Relaxed structures: InBi

In InBi, one In atom in 16 was replaced by Sc, Y or Re. All runs used one cell of 32 atoms, in which the atoms and the lattice relaxed.

InBi (P4/nmm), relaxed in vdW-DF3-opt2 (Quantum ESPRESSO):
{"group": "P4/nmm", "origin": 2, "cell": {"a": 4.94, "c": 4.956}, "sites": [["Bi", "2c", 0.25, 0.25, 0.6083], ["In", "2a", 0.25, 0.75, 0]]}

InBi (P4/nmm), relaxed in r2SCAN-L (VASP):
{"group": "P4/nmm", "origin": 2, "cell": {"a": 4.918, "c": 5.199}, "sites": [["Bi", "2c", 0.25, 0.25, 0.6339], ["In", "2a", 0.25, 0.75, 0]]}

Sc substituting for In in InBi (P4/nmm), 1 in 16, relaxed in PBEsol (our DFT code):
{"group": "I-42m", "cell": {"a": 13.878, "c": 9.624}, "sites": [["Bi", "8i", 0.1226, 0.1226, 0.7063], ["Bi", "8i", 0.1234, 0.1234, 0.1982], ["Bi", "16j", 0.1231, 0.3728, 0.801], ["In", "2b", 0, 0, 0.5], ["In", "4c", 0, 0.5, 0], ["In", "8f", 0, 0.2471, 0], ["In", "8g", 0, 0.2508, 0.5], ["In", "8i", 0.2491, 0.2491, 0.5032], ["Sc", "2a", 0, 0, 0]]}

Sc substituting for In in InBi (P4/nmm), 1 in 16, relaxed in r2SCAN (our DFT code) (doubtful: it relaxed to a cell whose proportions differ from the given one's by over 8%):
{"group": "I-42m", "cell": {"a": 13.688, "c": 10.833}, "sites": [["Bi", "8i", 0.1239, 0.1239, 0.8275], ["Bi", "8i", 0.1245, 0.1245, 0.3229], ["Bi", "16j", 0.1231, 0.3735, 0.1748], ["In", "2b", 0, 0, 0.5], ["In", "4c", 0, 0.5, 0], ["In", "8f", 0, 0.2481, 0], ["In", "8g", 0, 0.2509, 0.5], ["In", "8i", 0.2487, 0.2487, 0.4991], ["Sc", "2a", 0, 0, 0]]}

Sc substituting for In in InBi (P4/nmm), 1 in 16, relaxed in HSE06 (our DFT code):
{"group": "I-42m", "cell": {"a": 13.828, "c": 10.232}, "sites": [["Bi", "8i", 0.124, 0.124, 0.1823], ["Bi", "8i", 0.1241, 0.1241, 0.6885], ["Bi", "16j", 0.1229, 0.3735, 0.8157], ["In", "2b", 0, 0, 0.5], ["In", "4c", 0, 0.5, 0], ["In", "8f", 0, 0.2481, 0], ["In", "8g", 0, 0.2508, 0.5], ["In", "8i", 0.2488, 0.2488, 0.5015], ["Sc", "2a", 0, 0, 0]]}

Y substituting for In in InBi (P4/nmm), 1 in 16, relaxed in PBEsol (our DFT code):
{"group": "I-42m", "cell": {"a": 13.964, "c": 9.548}, "sites": [["Bi", "8i", 0.1213, 0.1213, 0.2931], ["Bi", "8i", 0.1293, 0.1293, 0.7969], ["Bi", "16j", 0.1232, 0.3733, 0.199], ["In", "2b", 0, 0, 0.5], ["In", "4c", 0, 0.5, 0], ["In", "8f", 0, 0.2476, 0], ["In", "8g", 0, 0.2505, 0.5], ["In", "8i", 0.2478, 0.2478, 0.4977], ["Y", "2a", 0, 0, 0]]}

Y substituting for In in InBi (P4/nmm), 1 in 16, relaxed in r2SCAN (our DFT code) (doubtful: it relaxed to a cell whose proportions differ from the given one's by over 8%):
{"group": "I-42m", "cell": {"a": 13.867, "c": 10.535}, "sites": [["Bi", "8i", 0.1221, 0.1221, 0.3185], ["Bi", "8i", 0.1314, 0.1314, 0.824], ["Bi", "16j", 0.1239, 0.3747, 0.1771], ["In", "2b", 0, 0, 0.5], ["In", "4c", 0, 0.5, 0], ["In", "8f", 0, 0.25, 0], ["In", "8g", 0, 0.2498, 0.5], ["In", "8i", 0.2457, 0.2457, 0.5006], ["Y", "2a", 0, 0, 0]]}

Y substituting for In in InBi (P4/nmm), 1 in 16, relaxed in HSE06 (our DFT code):
{"group": "I-42m", "cell": {"a": 13.957, "c": 10.073}, "sites": [["Bi", "8i", 0.1222, 0.1222, 0.6909], ["Bi", "8i", 0.1307, 0.1307, 0.1858], ["Bi", "16j", 0.1238, 0.3745, 0.8145], ["In", "2b", 0, 0, 0.5], ["In", "4c", 0, 0.5, 0], ["In", "8f", 0, 0.2495, 0], ["In", "8g", 0, 0.2501, 0.5], ["In", "8i", 0.2469, 0.2469, 0.5], ["Y", "2a", 0, 0, 0]]}

Re substituting for In in InBi (P4/nmm), 1 in 16, relaxed in PBEsol (our DFT code):
{"group": "I-42m", "cell": {"a": 13.594, "c": 10.186}, "sites": [["Bi", "8i", 0.1009, 0.1009, 0.8069], ["Bi", "8i", 0.1324, 0.1324, 0.316], ["Bi", "16j", 0.1183, 0.369, 0.1903], ["In", "2b", 0, 0, 0.5], ["In", "4c", 0, 0.5, 0], ["In", "8f", 0, 0.2378, 0], ["In", "8g", 0, 0.2572, 0.5], ["In", "8i", 0.2401, 0.2401, 0.9952], ["Re", "2a", 0, 0, 0]]}

Re substituting for In in InBi (P4/nmm), 1 in 16, relaxed in vdW-DF3-opt2 (Quantum ESPRESSO):
{"group": "I-42m", "cell": {"a": 13.751, "c": 10.33}, "sites": [["Bi", "8i", 0.1011, 0.1011, 0.1877], ["Bi", "8i", 0.132, 0.132, 0.6818], ["Bi", "16j", 0.1182, 0.3692, 0.8117], ["In", "2b", 0, 0, 0.5], ["In", "4c", 0, 0.5, 0], ["In", "8f", 0, 0.2407, 0], ["In", "8g", 0, 0.2569, 0.5], ["In", "8i", 0.2411, 0.2411, 0.0039], ["Re", "2a", 0, 0, 0]]}

Re substituting for In in InBi (P4/nmm), 1 in 16, relaxed in HSE06 (our DFT code) (doubtful: it relaxed to a cell whose proportions differ from the given one's by over 8%):
{"group": "I-42m", "cell": {"a": 13.455, "c": 11.087}, "sites": [["Bi", "8i", 0.0978, 0.0978, 0.1806], ["Bi", "8i", 0.1336, 0.1336, 0.6669], ["Bi", "16j", 0.1157, 0.3673, 0.8273], ["In", "2b", 0, 0, 0.5], ["In", "4c", 0, 0.5, 0], ["In", "8f", 0, 0.234, 0], ["In", "8g", 0, 0.2567, 0.5], ["In", "8i", 0.2402, 0.2402, 0.0033], ["Re", "2a", 0, 0, 0]]}
